Crystal record: Zr3O2S (P63/mmc)

Zr3O2S was built from Zr3C2S (P63/mmc) by replacing C by O.

Method
r2SCAN: meta-GGA DFT (our DFT code), gave the structure
HSE06: hybrid DFT (our DFT code), at the r2SCAN geometry
PBEsol: plane-wave DFT (our DFT code), relaxed for itself
MACE-MPA-0: machine-learned potential, relaxed for itself

Computing times, on virtual CPUs of a shared AMD EPYC server
Method | k-points | One run
r2SCAN (our DFT code) | 11×11×2 | 44 s on 1 CPU
PBEsol (our DFT code) | 11×11×2 | 20 s on 1 CPU
OFR2 (VASP) | 11×11×2 | not given
revTPSS (VASP) | 11×11×2 | not given
HSE06 (our DFT code) | 10×10×2 | 39 s on 6 CPUs
MACE-MPA-0 | n/a | under 1 s on 1 CPU
One run is the wall time to compute the 12-atom cell from scratch, at fixed geometry with those k-points, plus any analysis of its bands, orbitals and charges, which differs between methods.

A machine-learned potential finds that this structure, once disturbed, distorts and gains at least 66 meV per atom. The formation energy's elemental references include the S8 molecule. HSE06 tends to make a metal's bands too wide and its moments too large, so a GGA is often nearer to measurement. The density of states is a broadened average over interpolated bands, and can be 20% or more from the value at the Fermi level itself.

Properties
Property | r2SCAN | HSE06 | PBEsol | MACE-MPA-0
Formation energy (eV/atom) | −2.204 | n/a | −2.187 | −2.086
Volume per atom (Å³) | 13.88 | n/a | 13.47 | 14.70
Bulk modulus (GPa) | n/a | n/a | 193 | 203
Density of states within 0.4 eV of E_F (states/eV per atom) | 0.48 | 0.41 | 0.49 | n/a
Shear modulus (GPa) | n/a | n/a | 82 | 60
Debye temperature from elasticity (K) | n/a | n/a | 481 | 421
Highest phonon at Γ (cm⁻¹) | n/a | n/a | 445 | 343

It has no band gap in r2SCAN, and the states at the Fermi level are mainly Zr d. It has none in HSE06 either.

Stability
At 0 K, PBEsol finds no imaginary vibration at the zone centre, though MACE-MPA-0 finds it unstable, with imaginary vibration in a supercell of 48 atoms (down to 140i cm⁻¹).

Structure
Hexagonal, P63/mmc (No. 194), with a = 3.362 Å, c = 17.017 Å
O 4f (2/3, 1/3, 0.0677)
S 2b (0, 0, 1/4)
Zr 2a (0, 0, 0), 4f (1/3, 2/3, 0.1468)